Relaxed structures: Mg2InGa3O8

Biaxial strain was applied to Mg2InGa3O8 in the (0001) plane. Positive strain is tensile. Indices refer to the conventional cell of the ordered crystal (R-3m). On the cubic axes of the simpler crystal in which Ga and In aren't told apart, (0001) is of the type {111}. The atoms and the rest of the lattice relaxed, so that the only stress is the imposed one.

Mg2InGa3O8 (R-3m), -1.6% biaxial strain in the (0001) plane, relaxed in PBEsol (VASP):
{"group": "R-3m", "cell": {"a": 5.88, "c": 15.15}, "sites": [["Ga", "9d", 0, 0.5, 0.5], ["In", "3a", 0, 0, 0], ["Mg", "6c", 0, 0, 0.3753], ["O", "6c", 0, 0, 0.2404], ["O", "18h", 0.0191, 0.5096, 0.7601]]}

Mg2InGa3O8 (R-3m), -0.8% biaxial strain in the (0001) plane, relaxed in PBEsol (VASP):
{"group": "R-3m", "cell": {"a": 5.928, "c": 15.074}, "sites": [["Ga", "9d", 0, 0.5, 0.5], ["In", "3a", 0, 0, 0], ["Mg", "6c", 0, 0, 0.3762], ["O", "6c", 0, 0, 0.2404], ["O", "18h", 0.0198, 0.5099, 0.7601]]}

Mg2InGa3O8 (R-3m), +0.8% biaxial strain in the (0001) plane, relaxed in PBEsol (VASP):
{"group": "R-3m", "cell": {"a": 6.024, "c": 14.921}, "sites": [["Ga", "9d", 0, 0.5, 0.5], ["In", "3a", 0, 0, 0], ["Mg", "6c", 0, 0, 0.3777], ["O", "6c", 0, 0, 0.2404], ["O", "18h", 0.0209, 0.5105, 0.7602]]}

Mg2InGa3O8 (R-3m), +1.6% biaxial strain in the (0001) plane, relaxed in PBEsol (VASP):
{"group": "R-3m", "cell": {"a": 6.071, "c": 14.846}, "sites": [["Ga", "9d", 0, 0.5, 0.5], ["In", "3a", 0, 0, 0], ["Mg", "6c", 0, 0, 0.3784], ["O", "6c", 0, 0, 0.2405], ["O", "18h", 0.0215, 0.5108, 0.7603]]}

Mg2InGa3O8 (R-3m), +1.6% biaxial strain in the (0001) plane, other dimensions held, relaxed in PBEsol (VASP):
{"group": "R-3m", "cell": {"a": 6.071, "c": 14.997}, "sites": [["Ga", "9d", 0, 0.5, 0.5], ["In", "3a", 0, 0, 0], ["Mg", "6c", 0, 0, 0.3782], ["O", "6c", 0, 0, 0.2402], ["O", "18h", 0.022, 0.511, 0.7603]]}
